Relaxed structures: KO3Cl

The outermost plane of O on both faces of a (010) film of KO3Cl was replaced by S or Se. The film has 15 atoms in its cell. They relaxed, at the in-plane lattice that an earlier step gave it.

A (010) film of KO3Cl, about 8 Å thick, relaxed in PBEsol (Quantum ESPRESSO):
15
Lattice="7.023 0.0008 0 -1.5007 4.3817 0 0 0 20.9958" pbc="T T F"
O 2.498 0.223 6.603
Cl 1.342 0.216 7.541
O -0.504 3.166 7.839
K 4.344 1.66 7.896
O 1.838 0.798 8.848
O 3.484 3.771 9.296
O 5.624 1.37 10.498
K 0.921 2.881 10.498
Cl 4.245 4.256 10.498
O 3.484 3.771 11.7
O 1.838 0.798 12.147
K 4.344 1.66 13.1
O -0.504 3.166 13.157
Cl 1.342 0.216 13.455
O 2.498 0.223 14.392

A (010) film of KO3Cl, about 8 Å thick, relaxed in LDA (CP2K):
15
Lattice="7.023 0.0008 0 -1.5007 4.3817 0 0 0 20.9958" pbc="T T F"
O 2.526 0.142 6.784
Cl 1.359 0.217 7.705
K 4.334 1.661 8.017
O -0.544 3.194 8.071
O 1.862 0.848 8.987
O 3.466 3.772 9.296
O 5.637 1.367 10.498
K 0.914 2.891 10.498
Cl 4.238 4.248 10.498
O 3.466 3.772 11.7
O 1.862 0.848 12.009
O -0.544 3.194 12.925
K 4.334 1.661 12.978
Cl 1.359 0.217 13.291
O 2.526 0.142 14.212

A (010) film of KO3Cl, about 8 Å thick, with S for the outermost O, relaxed in PBEsol (Quantum ESPRESSO):
15
Lattice="7.023 0.0008 0 -1.5007 4.3817 0 0 0 20.78" pbc="T T F"
S 1.117 4.217 6.007
Cl 1.294 0.215 7.443
K 4.347 1.723 7.754
O -0.649 3.271 8.03
O 1.961 0.968 8.585
O 3.41 3.809 9.189
O 5.683 1.363 10.39
K 0.944 2.924 10.39
Cl 4.204 4.245 10.39
O 3.41 3.809 11.591
O 1.961 0.968 12.195
O -0.649 3.271 12.75
K 4.347 1.723 13.026
Cl 1.294 0.215 13.337
S 1.117 4.217 14.773

A (010) film of KO3Cl, about 8 Å thick, with S for the outermost O, relaxed in LDA (CP2K):
15
Lattice="7.023 0.0008 0 -1.5007 4.3817 0 0 0 20.78" pbc="T T F"
S 1.239 4.041 6.306
Cl 1.348 0.203 7.601
K 4.313 1.774 7.895
O -0.731 3.323 8.216
O 1.979 0.976 8.753
O 3.359 3.852 9.189
O 5.666 1.401 10.39
K 0.947 2.919 10.39
Cl 4.165 4.278 10.39
O 3.359 3.852 11.591
O 1.979 0.976 12.027
O -0.731 3.323 12.564
K 4.313 1.774 12.885
Cl 1.348 0.203 13.179
S 1.239 4.041 14.474

A (010) film of KO3Cl, about 8 Å thick, with Se for the outermost O, relaxed in PBEsol (Quantum ESPRESSO):
15
Lattice="7.023 0.0008 0 -1.5007 4.3817 0 0 0 20.78" pbc="T T F"
Se 1.235 4.017 5.913
Cl 1.297 0.22 7.441
K 4.335 1.764 7.717
O -0.705 3.328 8.093
O 1.972 1.02 8.543
O 3.368 3.839 9.188
O 5.681 1.377 10.39
K 0.938 2.927 10.39
Cl 4.17 4.259 10.39
O 3.368 3.839 11.592
O 1.972 1.02 12.237
O -0.705 3.328 12.687
K 4.335 1.764 13.063
Cl 1.297 0.22 13.339
Se 1.235 4.017 14.867

A (010) film of KO3Cl, about 8 Å thick, with Se for the outermost O, relaxed in LDA (CP2K):
15
Lattice="7.023 0.0008 0 -1.5007 4.3817 0 0 0 20.78" pbc="T T F"
Se 1.271 3.923 6.178
Cl 1.32 0.242 7.632
K 4.339 1.769 7.868
O -0.787 3.395 8.287
O 2.01 1.021 8.743
O 3.342 3.842 9.188
O 5.693 1.373 10.39
K 0.952 2.933 10.39
Cl 4.157 4.249 10.39
O 3.342 3.842 11.592
O 2.01 1.021 12.037
O -0.787 3.395 12.493
K 4.339 1.769 12.912
Cl 1.32 0.242 13.148
Se 1.271 3.923 14.602
